Tetragonal AuRhCu2 from first principles

This crystal was modelled from AuAgCu2 (P4/mmm) by replacing Ag by Rh.

How was it computed?
r2SCAN: meta-GGA DFT (our DFT code), gave the structure
HSE06: hybrid DFT (our DFT code), relaxed for itself

Computing times, on virtual CPUs of a shared AMD EPYC server
Method | k-points | One run
r2SCAN (our DFT code) | 10×10×11 | 31 s on 1 CPU
OFR2 (VASP) | 10×10×11 | not given
LAK (VASP) | 10×10×11 | not given
HISS (our DFT code) | 8×8×9 | 37 s on 4 CPUs
HSE06 (our DFT code) | 8×8×9 | 31 s on 4 CPUs
One run is the wall time to compute the 4-atom cell from scratch, at fixed geometry with those k-points, plus any analysis of its bands, orbitals and charges, which differs between methods.

A machine-learned potential finds that this structure, once disturbed, distorts and gains at least 13 meV per atom. The plasma energy is the unscreened one, from the bands' slopes on the Fermi surface, which was sampled on a fine grid of its own, and not on the k-mesh. It is not the plasmon's energy, which is shifted by transitions between bands. Among metals that have been measured, Drude fits to optical data mostly come within 10% of such values for simple and noble metals. They are up to about 40% lower for transition metals and their compounds, and lower still for strongly correlated ones. The mean over directions is a root mean square. Spin-orbit coupling can matter with Au: in tests on metals with 5d elements, it lowered the plasma energy by 5% typically and 17% at most. The product ρλ of resistivity and mean free path follows from the Fermi surface alone, which was sampled on a fine grid of its own, and not on the k-mesh. It assumes one mean free path λ for all electrons, and gives neither ρ nor λ by itself. The smaller it is, the less resistivity a thin film's or wire's surfaces add. As a guide to real films it is rough: among metals that have been measured, fits to resistivity against thickness match it for some, and are larger for most, at times tenfold. The mean over directions is a harmonic one. Spin-orbit coupling can matter with Au: in tests on W and Pt, it raised ρλ by 10 to 25%. HSE06 tends to make a metal's bands too wide and its moments too large, so a GGA is often nearer to measurement.

Where are the atoms?
data_AuRhCu2
_symmetry_space_group_name_H-M 'P4/mmm'
_symmetry_Int_Tables_number 123
_cell_length_a 4.101
_cell_length_b 4.101
_cell_length_c 3.22
_cell_angle_alpha 90
_cell_angle_beta 90
_cell_angle_gamma 90
loop_
_atom_site_label
_atom_site_fract_x
_atom_site_fract_y
_atom_site_fract_z
Cu1 0 0.5 0.5
Rh1 0 0 0
Au1 0.5 0.5 0

What does the calculation predict?
Property | r2SCAN | HSE06
Formation energy (eV/atom) | 0.043 | 0.039
Volume per atom (Å³) | 13.54 | 13.68
Drude plasma energy (mean over directions), in eV | 5.09 | n/a
Resistivity times mean free path, ρλ (mean over directions), in 10⁻¹⁶ Ω m² | 9.56 | n/a

It has no band gap in r2SCAN, and the states at the Fermi level are mainly Rh d and Cu d. It has none in HISS or HSE06 either. With a finer grid through the Fermi surface, r2SCAN gives a Drude plasma energy (mean over directions) of 5.20 eV.

What is known of its stability?
At 0 K, PBEsol in our DFT code finds no imaginary vibration at the zone centre, though the machine-learned potential PET-OMAD-S finds it unstable, with imaginary vibration in a supercell of 64 atoms (down to 60i cm⁻¹). In r2SCAN it is unstable against its elements.